Crystal record: Sc3NbN4 (Cmmm)

The starting structure is a calculated one from the Alexandria database (agm006023936).

How was it computed?
We optimised the atoms and lattice with plane-wave r2SCAN in our DFT code, keeping the symmetry. For comparison we relaxed it with PBEsol (our DFT code) and the machine-learned potential SevenNet-0.

Computing times, on virtual CPUs of a shared AMD EPYC server
Method | k-points | One run
r2SCAN (our DFT code) | 7×7×12 | 43 s on 1 CPU
r2SCAN (VASP) | 7×7×12 | not given
PBEsol (our DFT code) | 7×7×12 | 36 s on 1 CPU
r2SCAN+SOC (our DFT code) | 7×7×12 | 91 s on 1 CPU
HSE06 (our DFT code) | 6×6×10 | 64 s on 4 CPUs
SevenNet-0 | n/a | under 1 s on 1 CPU
PBEsol+DMFT (w2dynamics) | 12×6×6 | not given
One run is the wall time to compute the 8-atom cell from scratch, at fixed geometry with those k-points, plus any analysis of its bands, orbitals and charges, which differs between methods. DMFT's k-points and times are for primitive cells, which can have fewer atoms, and one run covers its bands and all the iterations of its loop.

The density of states is a broadened average over interpolated bands, and can be 20% or more from the value at the Fermi level itself.

What does the calculation predict?
Property | r2SCAN | PBEsol | SevenNet-0
Formation energy (eV/atom) | −1.994 | −1.928 | −1.781
Volume per atom (Å³) | 11.06 | 10.83 | 11.17
Bulk modulus (GPa) | n/a | 245 | 253
Density of states at E_F (states/eV per atom) | 0.24 | 0.24 | n/a
Shear modulus (GPa) | n/a | 181 | 100
Debye temperature from elasticity (K) | n/a | 858 | 650
Highest phonon at Γ (cm⁻¹) | n/a | 613 | 564

It has no band gap in r2SCAN, and the states at the Fermi level are mainly Nb d and Sc d. It has none in HSE06 either. Dynamical mean-field theory (PBEsol+DMFT in w2dynamics; U = 3.1 eV and J = 0.48 eV on Nb d; a static U of 6 eV on N p) describes the paramagnet at 600 K. Such results depend on U and J, and some true Mott insulators stay metals. The paramagnet is a Fermi liquid. It has a mass enhancement of 1.1 and no large unscreened d moment.

What is known of its stability?
At 0 K, SevenNet-0 finds no imaginary vibration in a supercell of 64 atoms.

Where are the atoms?
data_Sc3NbN4
_symmetry_space_group_name_H-M 'Cmmm'
_symmetry_Int_Tables_number 65
_cell_length_a 6.333
_cell_length_b 8.905
_cell_length_c 3.139
_cell_angle_alpha 90
_cell_angle_beta 90
_cell_angle_gamma 90
loop_
_atom_site_label
_atom_site_fract_x
_atom_site_fract_y
_atom_site_fract_z
N1 0.2538 0 0.5
N2 0 0.2543 0
Sc1 0 0 0
Sc2 0.25 0.25 0.5
Nb1 0 0.5 0